Computed properties of Rb2PbZnF6 (Fm-3m)

The starting structure is a calculated one from the Alexandria database (agm004485537).

How was it computed?
The geometry is from r2SCAN (our DFT code, 500 eV cutoff) under symmetry constraints. Single-point runs followed with the hybrid HSE06 (VASP). Values from PBEsol (our DFT code) follow a separate relaxation.

Computing times, on virtual CPUs of a shared AMD EPYC server
Method | k-points | One run
r2SCAN (our DFT code) | 6×6×6 | 29 s on 1 CPU
PBEsol (our DFT code) | 6×6×6 | 15 s on 1 CPU
mTASK (VASP) | 6×6×6 | not given
r2SCAN+rVV10 (our DFT code) | 6×6×6 | 18 s on 1 CPU
HSE06 (VASP) | 3×3×3 | not given
DD-PBE0 (VASP) | 3×3×3 | not given
HSE06+BSE (VASP) | 6×6×6 | not given
One run is the wall time to compute the 10-atom cell from scratch, at fixed geometry with those k-points, plus any analysis of its bands, orbitals and charges, which differs between methods. One run of DD-PBE0 (VASP) leaves out the run for its permittivity. The time of a method with +BSE in its name includes its semilocal bands and screening, but not the run whose gap it borrows.

Spin-orbit coupling is left out of the properties listed below, though the crystal holds Pb.

Where are the atoms?
The crystal is cubic (Fm-3m). Its primitive cell in extended XYZ format, in Å:
10
Lattice="0 4.4318 4.4318 4.4318 0 4.4318 4.4318 4.4318 0" pbc="T T T"
F 2.403 4.432 4.432
F 6.461 4.432 4.432
F 4.432 2.403 4.432
F 4.432 6.461 4.432
F 4.432 4.432 2.403
F 4.432 4.432 6.461
Zn 4.432 4.432 4.432
Rb 2.216 2.216 2.216
Rb 6.648 6.648 6.648
Pb 0 0 0

Zn has 6 F at 2.03 Å; Pb has 6 F at 2.40 Å.

What does the calculation predict?
Property | r2SCAN | HSE06 | PBEsol
Band gap (eV) | 4.47 | 5.48 | 3.80
Formation energy (eV/atom) | −2.744 | n/a | −2.500
Volume per atom (Å³) | 17.41 | n/a | 17.35
Mean static permittivity | 14.5 | n/a | 19.1
Bulk modulus (GPa) | n/a | n/a | 59
Harmonic-mean electron mass (m_e) | 0.748 | n/a | 0.696

In r2SCAN the gap is indirect; the valence edge is mainly F p and Pb s. The hybrid DD-PBE0 in the program VASP disagrees on the band gap, giving 7.49 eV. BLYP in the program Quantum ESPRESSO disagrees on the volume per atom, giving 18.87 Å³. Excitons were added by the Bethe-Salpeter equation (HSE06+BSE, in VASP), on PBEsol bands moved rigidly to the gap of HSE06. In tests, such excitons' binding energies lay up to 35% above those of published calculations. The ions are held still. In a polar crystal their screening weakens the real binding, at times severalfold if it is well under 1 eV. The equation's k-mesh and limited bands can put its refractive index 5% off, or 10% near the absorption edge. HSE06's gap is often 1 to 3 eV too narrow in a wide-gap crystal, and about 1 eV in a thin film, which puts the excitons too low by as much, and an index up to 15% too high. In HSE06+BSE, the lowest direct exciton's binding energy is 1.15 eV, the lowest bright exciton's energy is 5.19 eV and the mean refractive index at 589 nm is 1.70. The binding energy counts from the smallest direct gap, and that exciton is bright.

What is known of its stability?
At 0 K, r2SCAN finds it unstable, with imaginary vibration at the zone centre (down to 50i cm⁻¹).